Relaxed structures: HfZrNi2Sn2

A uniaxial stress strained HfZrNi2Sn2 along [0001]. Positive strain is tensile. Indices refer to the conventional cell of the ordered crystal (R3m). On the cubic axes of the simpler crystal in which Zr and Hf aren't told apart, [0001] is of the type <111>. The atoms and the rest of the lattice relaxed, so that the only stress is the imposed one.

HfZrNi2Sn2 (R3m), -2% uniaxial strain along [0001], relaxed in LDA (GPAW):
{"group": "R3m", "cell": {"a": 4.259, "c": 20.337}, "sites": [["Hf", "3a", 0, 0, 0.4996], ["Ni", "3a", 0, 0, 0.1251], ["Ni", "3a", 0, 0, 0.6245], ["Sn", "3a", 0, 0, 0.2502], ["Sn", "3a", 0, 0, 0.7509], ["Zr", "3a", 0, 0, 0.9996]]}

HfZrNi2Sn2 (R3m), -1% uniaxial strain along [0001], relaxed in LDA (GPAW):
{"group": "R3m", "cell": {"a": 4.247, "c": 20.544}, "sites": [["Hf", "3a", 0, 0, 0.4998], ["Ni", "3a", 0, 0, 0.1252], ["Ni", "3a", 0, 0, 0.6246], ["Sn", "3a", 0, 0, 0.2499], ["Sn", "3a", 0, 0, 0.7507], ["Zr", "3a", 0, 0, 0.9998]]}

HfZrNi2Sn2 (R3m), +1% uniaxial strain along [0001], relaxed in LDA (GPAW):
{"group": "R3m", "cell": {"a": 4.224, "c": 20.96}, "sites": [["Hf", "3a", 0, 0, 0.4998], ["Ni", "3a", 0, 0, 0.3753], ["Ni", "3a", 0, 0, 0.8745], ["Sn", "3a", 0, 0, 0.2498], ["Sn", "3a", 0, 0, 0.7507], ["Zr", "3a", 0, 0, 0.9999]]}

HfZrNi2Sn2 (R3m), +2% uniaxial strain along [0001], relaxed in LDA (GPAW):
{"group": "R3m", "cell": {"a": 4.213, "c": 21.167}, "sites": [["Hf", "3a", 0, 0, 0.5003], ["Ni", "3a", 0, 0, 0.1256], ["Ni", "3a", 0, 0, 0.6247], ["Sn", "3a", 0, 0, 0.2491], ["Sn", "3a", 0, 0, 0.7501], ["Zr", "3a", 0, 0, 0.0003]]}

HfZrNi2Sn2 (R3m), +2% uniaxial strain along [0001], other dimensions held, relaxed in LDA (GPAW):
{"group": "R3m", "cell": {"a": 4.236, "c": 21.167}, "sites": [["Hf", "3a", 0, 0, 0.5003], ["Ni", "3a", 0, 0, 0.1255], ["Ni", "3a", 0, 0, 0.6247], ["Sn", "3a", 0, 0, 0.2492], ["Sn", "3a", 0, 0, 0.7502], ["Zr", "3a", 0, 0, 0.0002]]}
